Relaxed structures: Sc2Al

In Sc2Al, one Al atom in 12 was replaced by Ga or Ge. All runs used one cell of 36 atoms, in which the atoms and the lattice relaxed.

Ga substituting for Al in Sc2Al (P63/mmc), 1 in 12, relaxed in PBE (VASP):
{"group": "P-62m", "cell": {"a": 8.477, "c": 12.315}, "sites": [["Al", "1a", 0, 0, 0], ["Al", "2c", "1/3", "2/3", 0], ["Al", "2d", "1/3", "2/3", 0.5], ["Al", "6i", 0, 0.6665, 0.2497], ["Ga", "1b", 0, 0, 0.5], ["Sc", "2e", 0, 0, 0.2541], ["Sc", "3f", 0, 0.6662, 0], ["Sc", "3g", 0, 0.6727, 0.5], ["Sc", "4h", "1/3", "2/3", 0.249], ["Sc", "6i", 0, 0.3317, 0.1253], ["Sc", "6i", 0, 0.3395, 0.375]]}

Ge substituting for Al in Sc2Al (P63/mmc), 1 in 12, relaxed in PBE (VASP):
{"group": "P-62m", "cell": {"a": 8.474, "c": 12.285}, "sites": [["Al", "1b", 0, 0, 0.5], ["Al", "2c", "1/3", "2/3", 0], ["Al", "2d", "1/3", "2/3", 0.5], ["Al", "6i", 0, 0.3337, 0.2502], ["Ge", "1a", 0, 0, 0], ["Sc", "2e", 0, 0, 0.246], ["Sc", "3f", 0, 0.3299, 0], ["Sc", "3g", 0, 0.3333, 0.5], ["Sc", "4h", "1/3", "2/3", 0.2499], ["Sc", "6i", 0, 0.6637, 0.1246], ["Sc", "6i", 0, 0.6675, 0.3743]]}
